Relaxed structures: Sc6AlGaSi4

Biaxial strain was applied to Sc6AlGaSi4 in the (001) plane. Positive strain is tensile. Indices refer to the conventional cell of the ordered crystal (C2/m). The atoms and the rest of the lattice relaxed, so that the only stress is the imposed one.

Sc6AlGaSi4 (C2/m), relaxed in vdW-DF2 (VASP):
{"group": "C2/m", "cell": {"a": 5.689, "b": 14.547, "c": 5.689, "beta": 91.48}, "sites": [["Al", "2b", 0, 0.5, 0], ["Ga", "2c", 0, 0, 0.5], ["Sc", "2a", 0, 0, 0], ["Sc", "2d", 0, 0.5, 0.5], ["Sc", "8j", 0.2458, 0.1732, 0.2535], ["Si", "8j", 0.2425, 0.3633, 0.2429]]}

Sc6AlGaSi4 (C2/m), relaxed in r2SCAN+SOC (our DFT code):
{"group": "C2/m", "cell": {"a": 5.599, "b": 14.321, "c": 5.598, "beta": 92.49}, "sites": [["Al", "2b", 0, 0.5, 0], ["Ga", "2c", 0, 0, 0.5], ["Sc", "2a", 0, 0, 0], ["Sc", "2d", 0, 0.5, 0.5], ["Sc", "8j", 0.2468, 0.1742, 0.2529], ["Si", "8j", 0.2447, 0.3663, 0.2448]]}

Sc6AlGaSi4 (C2/m), -1.6% biaxial strain in the (001) plane, relaxed in r2SCAN (our DFT code):
{"group": "C2/m", "cell": {"a": 5.509, "b": 14.093, "c": 5.621, "beta": 92.58}, "sites": [["Al", "2b", 0, 0.5, 0], ["Ga", "2c", 0, 0, 0.5], ["Sc", "2a", 0, 0, 0], ["Sc", "2d", 0, 0.5, 0.5], ["Sc", "8j", 0.2467, 0.174, 0.253], ["Si", "8j", 0.2449, 0.3661, 0.2448]]}

Sc6AlGaSi4 (C2/m), -1.6% biaxial strain in the (001) plane, relaxed in PBEsol (our DFT code):
{"group": "C2/m", "cell": {"a": 5.461, "b": 13.985, "c": 5.572, "beta": 92.68}, "sites": [["Al", "2b", 0, 0.5, 0], ["Ga", "2c", 0, 0, 0.5], ["Sc", "2a", 0, 0, 0], ["Sc", "2d", 0, 0.5, 0.5], ["Sc", "8j", 0.2466, 0.174, 0.2532], ["Si", "8j", 0.2453, 0.366, 0.245]]}

Sc6AlGaSi4 (C2/m), -1.6% biaxial strain in the (001) plane, relaxed in vdW-DF2 (VASP):
{"group": "C2/m", "cell": {"a": 5.598, "b": 14.315, "c": 5.716, "beta": 91.63}, "sites": [["Al", "2b", 0, 0.5, 0], ["Ga", "2c", 0, 0, 0.5], ["Sc", "2a", 0, 0, 0], ["Sc", "2d", 0, 0.5, 0.5], ["Sc", "8j", 0.2456, 0.173, 0.2537], ["Si", "8j", 0.2426, 0.3634, 0.2427]]}

Sc6AlGaSi4 (C2/m), -1.6% biaxial strain in the (001) plane, relaxed in HSE06 (our DFT code):
{"group": "C2/m", "cell": {"a": 5.5, "b": 14.104, "c": 5.612, "beta": 92.43}, "sites": [["Al", "2b", 0, 0.5, 0], ["Ga", "2c", 0, 0, 0.5], ["Sc", "2a", 0, 0, 0], ["Sc", "2d", 0, 0.5, 0.5], ["Sc", "8j", 0.247, 0.1747, 0.2528], ["Si", "8j", 0.2451, 0.3662, 0.2451]]}

Sc6AlGaSi4 (C2/m), -0.8% biaxial strain in the (001) plane, relaxed in r2SCAN (our DFT code):
{"group": "C2/m", "cell": {"a": 5.554, "b": 14.207, "c": 5.609, "beta": 92.54}, "sites": [["Al", "2b", 0, 0.5, 0], ["Ga", "2c", 0, 0, 0.5], ["Sc", "2a", 0, 0, 0], ["Sc", "2d", 0, 0.5, 0.5], ["Sc", "8j", 0.2467, 0.1741, 0.253], ["Si", "8j", 0.2448, 0.3662, 0.2448]]}

Sc6AlGaSi4 (C2/m), -0.8% biaxial strain in the (001) plane, relaxed in PBEsol (our DFT code):
{"group": "C2/m", "cell": {"a": 5.505, "b": 14.098, "c": 5.56, "beta": 92.66}, "sites": [["Al", "2b", 0, 0.5, 0], ["Ga", "2c", 0, 0, 0.5], ["Sc", "2a", 0, 0, 0], ["Sc", "2d", 0, 0.5, 0.5], ["Sc", "8j", 0.2466, 0.1741, 0.2531], ["Si", "8j", 0.2452, 0.3661, 0.2451]]}

Sc6AlGaSi4 (C2/m), -0.8% biaxial strain in the (001) plane, relaxed in vdW-DF2 (VASP):
{"group": "C2/m", "cell": {"a": 5.643, "b": 14.432, "c": 5.702, "beta": 91.56}, "sites": [["Al", "2b", 0, 0.5, 0], ["Ga", "2c", 0, 0, 0.5], ["Sc", "2a", 0, 0, 0], ["Sc", "2d", 0, 0.5, 0.5], ["Sc", "8j", 0.2457, 0.1731, 0.2536], ["Si", "8j", 0.2425, 0.3634, 0.2428]]}

Sc6AlGaSi4 (C2/m), -0.8% biaxial strain in the (001) plane, relaxed in HSE06 (our DFT code):
{"group": "C2/m", "cell": {"a": 5.545, "b": 14.219, "c": 5.6, "beta": 92.39}, "sites": [["Al", "2b", 0, 0.5, 0], ["Ga", "2c", 0, 0, 0.5], ["Sc", "2a", 0, 0, 0], ["Sc", "2d", 0, 0.5, 0.5], ["Sc", "8j", 0.247, 0.1749, 0.2527], ["Si", "8j", 0.2451, 0.3663, 0.2451]]}

Sc6AlGaSi4 (C2/m), +0.8% biaxial strain in the (001) plane, relaxed in r2SCAN (our DFT code):
{"group": "C2/m", "cell": {"a": 5.643, "b": 14.436, "c": 5.587, "beta": 92.45}, "sites": [["Al", "2b", 0, 0.5, 0], ["Ga", "2c", 0, 0, 0.5], ["Sc", "2a", 0, 0, 0], ["Sc", "2d", 0, 0.5, 0.5], ["Sc", "8j", 0.2469, 0.1744, 0.2528], ["Si", "8j", 0.2446, 0.3663, 0.2449]]}

Sc6AlGaSi4 (C2/m), +0.8% biaxial strain in the (001) plane, relaxed in PBEsol (our DFT code):
{"group": "C2/m", "cell": {"a": 5.594, "b": 14.326, "c": 5.538, "beta": 92.61}, "sites": [["Al", "2b", 0, 0.5, 0], ["Ga", "2c", 0, 0, 0.5], ["Sc", "2a", 0, 0, 0], ["Sc", "2d", 0, 0.5, 0.5], ["Sc", "8j", 0.2467, 0.1744, 0.253], ["Si", "8j", 0.245, 0.3663, 0.2452]]}

Sc6AlGaSi4 (C2/m), +0.8% biaxial strain in the (001) plane, relaxed in vdW-DF2 (VASP):
{"group": "C2/m", "cell": {"a": 5.735, "b": 14.664, "c": 5.676, "beta": 91.39}, "sites": [["Al", "2b", 0, 0.5, 0], ["Ga", "2c", 0, 0, 0.5], ["Sc", "2a", 0, 0, 0], ["Sc", "2d", 0, 0.5, 0.5], ["Sc", "8j", 0.2461, 0.1733, 0.2534], ["Si", "8j", 0.2424, 0.3632, 0.243]]}

Sc6AlGaSi4 (C2/m), +0.8% biaxial strain in the (001) plane, relaxed in HSE06 (our DFT code):
{"group": "C2/m", "cell": {"a": 5.634, "b": 14.448, "c": 5.578, "beta": 92.32}, "sites": [["Al", "2b", 0, 0.5, 0], ["Ga", "2c", 0, 0, 0.5], ["Sc", "2a", 0, 0, 0], ["Sc", "2d", 0, 0.5, 0.5], ["Sc", "8j", 0.2473, 0.1752, 0.2525], ["Si", "8j", 0.245, 0.3664, 0.2453]]}

Sc6AlGaSi4 (C2/m), +1.6% biaxial strain in the (001) plane, relaxed in r2SCAN (our DFT code):
{"group": "C2/m", "cell": {"a": 5.688, "b": 14.551, "c": 5.576, "beta": 92.41}, "sites": [["Al", "2b", 0, 0.5, 0], ["Ga", "2c", 0, 0, 0.5], ["Sc", "2a", 0, 0, 0], ["Sc", "2d", 0, 0.5, 0.5], ["Sc", "8j", 0.247, 0.1744, 0.2528], ["Si", "8j", 0.2445, 0.3664, 0.2449]]}

Sc6AlGaSi4 (C2/m), +1.6% biaxial strain in the (001) plane, relaxed in PBEsol (our DFT code):
{"group": "C2/m", "cell": {"a": 5.638, "b": 14.439, "c": 5.528, "beta": 92.59}, "sites": [["Al", "2b", 0, 0.5, 0], ["Ga", "2c", 0, 0, 0.5], ["Sc", "2a", 0, 0, 0], ["Sc", "2d", 0, 0.5, 0.5], ["Sc", "8j", 0.2468, 0.1745, 0.2529], ["Si", "8j", 0.2449, 0.3664, 0.2452]]}

Sc6AlGaSi4 (C2/m), +1.6% biaxial strain in the (001) plane, relaxed in vdW-DF2 (VASP):
{"group": "C2/m", "cell": {"a": 5.78, "b": 14.781, "c": 5.664, "beta": 91.29}, "sites": [["Al", "2b", 0, 0.5, 0], ["Ga", "2c", 0, 0, 0.5], ["Sc", "2a", 0, 0, 0], ["Sc", "2d", 0, 0.5, 0.5], ["Sc", "8j", 0.2464, 0.1734, 0.2534], ["Si", "8j", 0.2424, 0.3631, 0.2431]]}

Sc6AlGaSi4 (C2/m), +1.6% biaxial strain in the (001) plane, relaxed in r2SCAN+SOC (our DFT code):
{"group": "C2/m", "cell": {"a": 5.688, "b": 14.55, "c": 5.576, "beta": 92.4}, "sites": [["Al", "2b", 0, 0.5, 0], ["Ga", "2c", 0, 0, 0.5], ["Sc", "2a", 0, 0, 0], ["Sc", "2d", 0, 0.5, 0.5], ["Sc", "8j", 0.247, 0.1744, 0.2528], ["Si", "8j", 0.2446, 0.3664, 0.2449]]}

Sc6AlGaSi4 (C2/m), +1.6% biaxial strain in the (001) plane, relaxed in HSE06 (our DFT code):
{"group": "C2/m", "cell": {"a": 5.679, "b": 14.563, "c": 5.567, "beta": 92.28}, "sites": [["Al", "2b", 0, 0.5, 0], ["Ga", "2c", 0, 0, 0.5], ["Sc", "2a", 0, 0, 0], ["Sc", "2d", 0, 0.5, 0.5], ["Sc", "8j", 0.2474, 0.1753, 0.2524], ["Si", "8j", 0.2449, 0.3665, 0.2453]]}

Sc6AlGaSi4 (C2/m), +1.6% biaxial strain in the (001) plane, other dimensions held, relaxed in r2SCAN (our DFT code):
{"group": "C2/m", "cell": {"a": 5.688, "b": 14.551, "c": 5.598, "beta": 92.54}, "sites": [["Al", "2b", 0, 0.5, 0], ["Ga", "2c", 0, 0, 0.5], ["Sc", "2a", 0, 0, 0], ["Sc", "2d", 0, 0.5, 0.5], ["Sc", "8j", 0.2471, 0.1744, 0.2527], ["Si", "8j", 0.2446, 0.3664, 0.2449]]}

Sc6AlGaSi4 (C2/m), +1.6% biaxial strain in the (001) plane, other dimensions held, relaxed in PBEsol (our DFT code):
{"group": "C2/m", "cell": {"a": 5.638, "b": 14.439, "c": 5.549, "beta": 92.68}, "sites": [["Al", "2b", 0, 0.5, 0], ["Ga", "2c", 0, 0, 0.5], ["Sc", "2a", 0, 0, 0], ["Sc", "2d", 0, 0.5, 0.5], ["Sc", "8j", 0.2468, 0.1745, 0.2529], ["Si", "8j", 0.245, 0.3664, 0.2452]]}

Sc6AlGaSi4 (C2/m), +1.6% biaxial strain in the (001) plane, other dimensions held, relaxed in vdW-DF2 (VASP):
{"group": "C2/m", "cell": {"a": 5.78, "b": 14.781, "c": 5.689, "beta": 91.52}, "sites": [["Al", "2b", 0, 0.5, 0], ["Ga", "2c", 0, 0, 0.5], ["Sc", "2a", 0, 0, 0], ["Sc", "2d", 0, 0.5, 0.5], ["Sc", "8j", 0.2464, 0.1734, 0.2532], ["Si", "8j", 0.2425, 0.3632, 0.2431]]}

Sc6AlGaSi4 (C2/m), +1.6% biaxial strain in the (001) plane, other dimensions held, relaxed in HSE06 (our DFT code):
{"group": "C2/m", "cell": {"a": 5.679, "b": 14.563, "c": 5.589, "beta": 92.39}, "sites": [["Al", "2b", 0, 0.5, 0], ["Ga", "2c", 0, 0, 0.5], ["Sc", "2a", 0, 0, 0], ["Sc", "2d", 0, 0.5, 0.5], ["Sc", "8j", 0.2474, 0.1752, 0.2524], ["Si", "8j", 0.245, 0.3665, 0.2453]]}
